Relaxed structures: Ge4C

The outermost plane of Ge on both faces of a (11-20) film of Ge4C was replaced by Si or Sn. The film has 40 atoms in its cell. They relaxed, at the in-plane lattice that an earlier step gave it.

A (11-20) film of Ge4C, about 7 Å thick ({110} on the underlying cubic axes), relaxed in PBEsol:
40
Lattice="15.5119 0.001 0 -0.8893 6.3699 0 0 0 18.5703" pbc="T T F"
Ge 0.854 3.097 5.932
Ge 13.769 3.274 5.932
Ge 7.025 1.897 5.985
Ge 7.598 4.474 5.985
Ge 13.022 1.045 6.738
Ge 1.6 5.326 6.738
C 11.295 0.395 7.152
Ge 4.851 1.451 7.159
Ge 9.772 4.92 7.159
C 3.328 5.976 7.152
Ge 7.908 1.231 8.193
Ge 1.887 2.579 8.204
Ge 12.735 3.792 8.204
Ge 6.715 5.139 8.193
Ge 1.182 0.233 8.343
Ge 13.441 6.138 8.343
Ge 10.362 1.583 8.381
C 3.872 2.698 8.372
C 10.75 3.673 8.372
Ge 4.261 4.788 8.381
C 11.195 0.488 10.198
Ge 4.705 1.603 10.189
Ge 13.885 2.953 10.228
Ge 0.737 3.418 10.228
Ge 9.917 4.768 10.189
C 3.428 5.883 10.198
Ge 13.18 0.607 10.366
Ge 7.16 1.954 10.377
Ge 7.463 4.416 10.377
Ge 1.443 5.764 10.366
Ge 10.216 1.735 11.412
C 3.772 2.791 11.419
C 10.85 3.58 11.419
Ge 4.406 4.636 11.412
Ge 2.045 2.141 11.832
Ge 12.578 4.229 11.832
Ge 14.213 0.089 12.638
Ge 8.042 1.289 12.585
Ge 6.58 5.082 12.585
Ge 0.409 6.282 12.638

A (11-20) film of Ge4C, about 7 Å thick ({110} on the underlying cubic axes), relaxed in r2SCAN:
40
Lattice="15.5119 0.001 0 -0.8893 6.3699 0 0 0 18.5703" pbc="T T F"
Ge 0.854 3.12 5.911
Ge 13.768 3.251 5.911
Ge 7.011 1.899 6.006
Ge 7.612 4.472 6.006
Ge 13.033 1.031 6.728
Ge 1.589 5.339 6.728
C 11.3 0.404 7.132
C 3.322 5.967 7.132
Ge 4.823 1.448 7.153
Ge 9.799 4.923 7.153
Ge 7.916 1.226 8.2
Ge 1.856 2.571 8.19
Ge 12.766 3.8 8.19
Ge 6.706 5.145 8.2
Ge 1.178 0.228 8.342
Ge 10.361 1.596 8.336
C 3.842 2.701 8.335
C 10.781 3.67 8.335
Ge 4.262 4.775 8.336
Ge 13.445 6.143 8.342
C 11.225 0.485 10.235
Ge 4.707 1.59 10.235
Ge 13.89 2.958 10.228
Ge 0.733 3.413 10.228
Ge 9.916 4.781 10.235
C 3.397 5.886 10.235
Ge 13.211 0.615 10.38
Ge 7.151 1.96 10.37
Ge 7.472 4.411 10.37
Ge 1.412 5.756 10.38
Ge 10.244 1.738 11.417
C 3.767 2.782 11.438
C 10.856 3.589 11.438
Ge 4.378 4.633 11.417
Ge 2.034 2.155 11.842
Ge 12.588 4.216 11.842
Ge 8.056 1.287 12.564
Ge 6.566 5.084 12.564
Ge 14.213 0.066 12.659
Ge 0.41 6.305 12.659

A (11-20) film of Ge4C, about 7 Å thick ({110} on the underlying cubic axes), with Si for the outermost Ge, relaxed in PBEsol:
40
Lattice="15.5119 0.001 0 -0.8893 6.3699 0 0 0 19.7012" pbc="T T F"
Si 0.776 3.159 6.642
Si 13.847 3.212 6.642
Si 7.019 1.998 6.724
Si 7.604 4.373 6.724
Ge 13.039 1.014 7.295
Ge 1.584 5.357 7.295
C 11.295 0.381 7.685
C 3.328 5.99 7.685
Ge 4.87 1.47 7.762
Ge 9.752 4.901 7.762
Ge 7.943 1.218 8.769
Ge 1.861 2.574 8.77
Ge 12.762 3.797 8.77
Ge 6.68 5.153 8.769
Ge 1.174 0.236 8.904
Ge 10.395 1.57 8.943
C 3.84 2.717 8.924
C 10.783 3.654 8.924
Ge 4.227 4.801 8.943
Ge 13.448 6.135 8.904
C 11.227 0.469 10.777
Ge 4.672 1.616 10.758
Ge 13.893 2.95 10.797
Ge 0.73 3.421 10.797
Ge 9.951 4.755 10.758
C 3.395 5.902 10.777
Ge 13.207 0.612 10.931
Ge 7.125 1.968 10.932
Ge 7.498 4.403 10.932
Ge 1.416 5.759 10.931
Ge 10.197 1.716 11.94
Ge 4.426 4.655 11.94
C 3.772 2.805 12.016
C 10.85 3.566 12.016
Ge 2.028 2.172 12.406
Ge 12.594 4.199 12.406
Si 8.048 1.188 12.977
Si 6.574 5.183 12.977
Si 14.292 0.027 13.059
Si 0.331 6.344 13.059

A (11-20) film of Ge4C, about 7 Å thick ({110} on the underlying cubic axes), with Sn for the outermost Ge, relaxed in PBEsol:
40
Lattice="15.5119 0.001 0 -0.8893 6.3699 0 0 0 19.7012" pbc="T T F"
Sn 7.125 1.646 6.247
Sn 1.022 2.933 6.189
Sn 13.6 3.438 6.189
Sn 7.497 4.725 6.247
Ge 13.002 1.064 7.24
Ge 1.621 5.306 7.24
Ge 4.808 1.41 7.638
Ge 9.815 4.961 7.638
C 11.304 0.424 7.768
C 3.319 5.947 7.768
Ge 7.919 1.201 8.78
Ge 1.926 2.561 8.76
Ge 12.696 3.81 8.76
Ge 6.703 5.17 8.78
Ge 1.207 0.199 8.904
Ge 13.416 6.172 8.904
Ge 10.355 1.594 8.996
C 3.923 2.656 8.95
C 10.7 3.715 8.95
Ge 4.268 4.777 8.996
Ge 4.712 1.592 10.705
Ge 9.91 4.779 10.705
C 11.144 0.53 10.751
Ge 13.86 2.987 10.797
Ge 0.762 3.384 10.797
C 3.478 5.841 10.751
Ge 13.141 0.625 10.942
Ge 7.148 1.985 10.921
Ge 7.475 4.386 10.921
Ge 1.482 5.746 10.942
C 3.763 2.762 11.934
C 10.859 3.609 11.934
Ge 10.26 1.776 12.063
Ge 4.363 4.595 12.063
Ge 2.065 2.121 12.461
Ge 12.557 4.249 12.461
Sn 14.045 0.253 13.512
Sn 7.942 1.54 13.454
Sn 6.681 4.831 13.454
Sn 0.577 6.118 13.512

A (11-20) film of Ge4C, about 7 Å thick ({110} on the underlying cubic axes), with Sn for the outermost Ge, relaxed in r2SCAN:
40
Lattice="15.5119 0.001 0 -0.8893 6.3699 0 0 0 19.7012" pbc="T T F"
Sn 1.031 2.977 6.153
Sn 13.591 3.394 6.153
Sn 7.123 1.65 6.257
Sn 7.5 4.721 6.257
Ge 13.005 1.042 7.241
Ge 1.617 5.329 7.241
Ge 4.79 1.412 7.629
Ge 9.832 4.959 7.629
C 11.298 0.426 7.74
C 3.325 5.945 7.74
Ge 1.901 2.548 8.743
Ge 12.722 3.823 8.743
Ge 7.934 1.196 8.791
Ge 6.689 5.175 8.791
Ge 1.201 0.194 8.913
C 3.9 2.654 8.934
C 10.723 3.717 8.934
Ge 13.422 6.177 8.913
Ge 10.363 1.591 8.974
Ge 4.26 4.78 8.974
Ge 4.704 1.595 10.727
Ge 9.918 4.776 10.727
C 11.167 0.532 10.767
Ge 13.867 2.992 10.788
Ge 0.756 3.379 10.788
C 3.455 5.839 10.767
Ge 7.133 1.99 10.91
Ge 7.489 4.381 10.91
Ge 13.166 0.638 10.958
Ge 1.456 5.733 10.958
C 3.77 2.76 11.961
C 10.853 3.611 11.961
Ge 10.277 1.774 12.072
Ge 4.346 4.597 12.072
Ge 2.062 2.144 12.46
Ge 12.561 4.227 12.46
Sn 7.944 1.536 13.444
Sn 6.678 4.835 13.444
Sn 14.036 0.209 13.548
Sn 0.587 6.162 13.548
